Relaxed structures: Sr2AlNbO6

Biaxial strain was applied to Sr2AlNbO6 in the (001) plane. Positive strain is tensile. Indices refer to the conventional cell of the ordered crystal (P4/mmm). The atoms and the rest of the lattice relaxed, so that the only stress is the imposed one.

Sr2AlNbO6 (P4/mmm), -1.6% biaxial strain in the (001) plane, relaxed in LDA (Quantum ESPRESSO) (doubtful):
{"group": "P4/mmm", "cell": {"a": 3.827, "c": 7.785}, "sites": [["Al", "1d", 0.5, 0.5, 0.5], ["Nb", "1c", 0.5, 0.5, 0], ["O", "2e", 0, 0.5, 0.5], ["O", "2f", 0, 0.5, 0], ["O", "2h", 0.5, 0.5, 0.251], ["Sr", "2g", 0, 0, 0.2833]]}

Sr2AlNbO6 (P4/mmm), -0.8% biaxial strain in the (001) plane, relaxed in LDA (Quantum ESPRESSO) (doubtful):
{"group": "P4/mmm", "cell": {"a": 3.858, "c": 7.74}, "sites": [["Al", "1d", 0.5, 0.5, 0.5], ["Nb", "1c", 0.5, 0.5, 0], ["O", "2e", 0, 0.5, 0.5], ["O", "2f", 0, 0.5, 0], ["O", "2h", 0.5, 0.5, 0.2516], ["Sr", "2g", 0, 0, 0.2831]]}

Sr2AlNbO6 (P4/mmm), +0.8% biaxial strain in the (001) plane, relaxed in LDA (Quantum ESPRESSO):
{"group": "P4/mmm", "cell": {"a": 3.92, "c": 7.659}, "sites": [["Al", "1d", 0.5, 0.5, 0.5], ["Nb", "1c", 0.5, 0.5, 0], ["O", "2e", 0, 0.5, 0.5], ["O", "2f", 0, 0.5, 0], ["O", "2h", 0.5, 0.5, 0.2525], ["Sr", "2g", 0, 0, 0.2826]]}

Sr2AlNbO6 (P4/mmm), +1.6% biaxial strain in the (001) plane, relaxed in LDA (Quantum ESPRESSO):
{"group": "P4/mmm", "cell": {"a": 3.951, "c": 7.622}, "sites": [["Al", "1d", 0.5, 0.5, 0.5], ["Nb", "1c", 0.5, 0.5, 0], ["O", "2e", 0, 0.5, 0.5], ["O", "2f", 0, 0.5, 0], ["O", "2h", 0.5, 0.5, 0.2529], ["Sr", "2g", 0, 0, 0.2824]]}

Sr2AlNbO6 (P4/mmm), +1.6% biaxial strain in the (001) plane, other dimensions held, relaxed in LDA (Quantum ESPRESSO):
{"group": "P4/mmm", "cell": {"a": 3.951, "c": 7.698}, "sites": [["Al", "1d", 0.5, 0.5, 0.5], ["Nb", "1c", 0.5, 0.5, 0], ["O", "2e", 0, 0.5, 0.5], ["O", "2f", 0, 0.5, 0], ["O", "2h", 0.5, 0.5, 0.252], ["Sr", "2g", 0, 0, 0.2831]]}
